Relaxed structures: PtV2Se6

Sheets with different numbers of layers were taken from layered PtV2Se6, stacked as in the bulk. Each sheet stands free in vacuum, and its atoms and in-plane lattice relaxed.

A sheet of PtV2Se6 (C2/m), 1 layer, spin-polarized, relaxed in r2SCAN+D3(BJ):
9
Lattice="9.3339 0.0027 0 -0.6365 3.3851 0 0 0 16.27" pbc="T T F"
Se 4.048 0.761 6.491
Se 0.775 1.898 6.715
Se 6.651 3.003 6.76
Pt 0 0 8.135
V 2.903 2.298 8.083
V 5.794 1.089 8.187
Se 2.047 0.385 9.51
Se 7.922 1.49 9.555
Se 4.649 2.627 9.779

A sheet of PtV2Se6 (C2/m), 1 layer, spin-polarized, relaxed in rVV10:
9
Lattice="9.4603 -0.0014 0 -0.6466 3.4389 0 0 0 16.27" pbc="T T F"
Se 4.092 0.769 6.471
Se 0.806 1.932 6.689
Se 6.72 3.044 6.732
Pt 0 0 8.135
V 2.947 2.334 8.095
V 5.867 1.103 8.175
Se 2.093 0.394 9.538
Se 8.008 1.506 9.581
Se 4.721 2.668 9.799

A sheet of PtV2Se6 (C2/m), 2 layers, spin-polarized, relaxed in r2SCAN+D3(BJ):
18
Lattice="9.3936 0.0067 0 -0.6391 3.3991 0 0 0 22.0281" pbc="T T F"
Se 4.067 0.765 6.441
Se 0.77 1.904 6.692
Se 6.694 3.018 6.725
V 2.919 2.308 8.038
V 5.816 1.094 8.129
Pt 8.741 3.403 8.107
Se 2.065 0.388 9.436
Se 7.946 1.494 9.491
Se 4.677 2.639 9.702
Se 0.712 1.893 12.326
Se 6.836 3.045 12.537
Se 3.963 0.745 12.592
V 0.211 0.04 13.899
Pt 6.04 1.136 13.922
V 2.469 2.224 13.99
Se 8.088 1.521 15.303
Se 4.618 2.628 15.336
Se 1.96 0.369 15.587

A sheet of PtV2Se6 (C2/m), 2 layers, spin-polarized, relaxed in rVV10:
18
Lattice="9.5312 0.0026 0 -0.65 3.4569 0 0 0 22.0281" pbc="T T F"
Se 4.126 0.776 6.412
Se 0.811 1.942 6.659
Se 6.779 3.064 6.693
V 2.977 2.349 8.041
V 5.896 1.109 8.114
Pt 8.877 3.459 8.099
Se 2.121 0.399 9.457
Se 8.048 1.513 9.508
Se 4.759 2.684 9.718
Se 0.706 1.922 12.31
Se 6.949 3.096 12.521
Se 3.994 0.751 12.571
V 0.219 0.041 13.914
Pt 6.12 1.151 13.929
V 2.488 2.257 13.987
Se 8.217 1.545 15.335
Se 4.654 2.665 15.369
Se 1.989 0.374 15.616
